Relaxed structures: SnGeSi4N8

Biaxial strain was applied to SnGeSi4N8 in the (001) plane. Positive strain is tensile. Indices refer to the conventional cell of the ordered crystal (Pm). The atoms and the rest of the lattice relaxed, so that the only stress is the imposed one.

SnGeSi4N8 (Pm), -1% biaxial strain in the (001) plane, relaxed in PBE (VASP):
{"group": "Pm", "cell": {"a": 7.806, "b": 3.007, "c": 7.988, "beta": 118.86}, "sites": [["Ge", "1a", 0.1756, 0, 0.4042], ["N", "1a", 0.3503, 0, 0.6649], ["N", "1a", 0.3634, 0, 0.3264], ["N", "1a", 0.6956, 0, 0.0245], ["N", "1a", 0.9397, 0, 0.6325], ["N", "1b", 0.0199, 0.5, 0.3127], ["N", "1b", 0.2819, 0.5, 0.0098], ["N", "1b", 0.6665, 0.5, 0.3239], ["N", "1b", 0.6813, 0.5, 0.7058], ["Si", "1a", 0.6052, 0, 0.7693], ["Si", "1b", 0.4189, 0.5, 0.2508], ["Si", "1b", 0.7642, 0.5, 0.1667], ["Si", "1b", 0.8103, 0.5, 0.5739], ["Sn", "1a", 0.227, 0, 0.8346]]}

SnGeSi4N8 (Pm), -2% biaxial strain in the (001) plane, relaxed in PBE (VASP):
{"group": "Pm", "cell": {"a": 7.727, "b": 2.976, "c": 8.011, "beta": 118.47}, "sites": [["Ge", "1a", 0.1756, 0, 0.4084], ["N", "1a", 0.3511, 0, 0.6671], ["N", "1a", 0.3647, 0, 0.3305], ["N", "1a", 0.6955, 0, 0.0228], ["N", "1a", 0.942, 0, 0.6272], ["N", "1b", 0.0198, 0.5, 0.3126], ["N", "1b", 0.2755, 0.5, 0.0121], ["N", "1b", 0.6655, 0.5, 0.3215], ["N", "1b", 0.6845, 0.5, 0.7055], ["Si", "1a", 0.6072, 0, 0.7694], ["Si", "1b", 0.4171, 0.5, 0.2512], ["Si", "1b", 0.7642, 0.5, 0.1651], ["Si", "1b", 0.8104, 0.5, 0.5696], ["Sn", "1a", 0.2269, 0, 0.8369]]}

SnGeSi4N8 (Pm), -3% biaxial strain in the (001) plane, relaxed in PBE (VASP):
{"group": "Pm", "cell": {"a": 7.649, "b": 2.946, "c": 8.033, "beta": 118.1}, "sites": [["Ge", "1a", 0.1755, 0, 0.4127], ["N", "1a", 0.3519, 0, 0.6694], ["N", "1a", 0.3661, 0, 0.3346], ["N", "1a", 0.6954, 0, 0.0211], ["N", "1a", 0.9445, 0, 0.6223], ["N", "1b", 0.0197, 0.5, 0.3121], ["N", "1b", 0.2691, 0.5, 0.0142], ["N", "1b", 0.6645, 0.5, 0.3191], ["N", "1b", 0.6878, 0.5, 0.7053], ["Si", "1a", 0.6092, 0, 0.7696], ["Si", "1b", 0.4151, 0.5, 0.2515], ["Si", "1b", 0.7644, 0.5, 0.1636], ["Si", "1b", 0.8103, 0.5, 0.5653], ["Sn", "1a", 0.2264, 0, 0.8391]]}

SnGeSi4N8 (Pm), -3% biaxial strain in the (001) plane, other dimensions held, relaxed in PBE (VASP):
{"group": "Pm", "cell": {"a": 7.649, "b": 2.946, "c": 7.907, "beta": 118.52}, "sites": [["Ge", "1a", 0.1735, 0, 0.4096], ["N", "1a", 0.3518, 0, 0.6689], ["N", "1a", 0.3705, 0, 0.34], ["N", "1a", 0.6923, 0, 0.0194], ["N", "1a", 0.9468, 0, 0.6227], ["N", "1b", 0.0186, 0.5, 0.3077], ["N", "1b", 0.2614, 0.5, 0.0159], ["N", "1b", 0.6644, 0.5, 0.3184], ["N", "1b", 0.6889, 0.5, 0.705], ["Si", "1a", 0.6083, 0, 0.7662], ["Si", "1b", 0.4171, 0.5, 0.2554], ["Si", "1b", 0.7627, 0.5, 0.1615], ["Si", "1b", 0.8138, 0.5, 0.5673], ["Sn", "1a", 0.23, 0, 0.842]]}
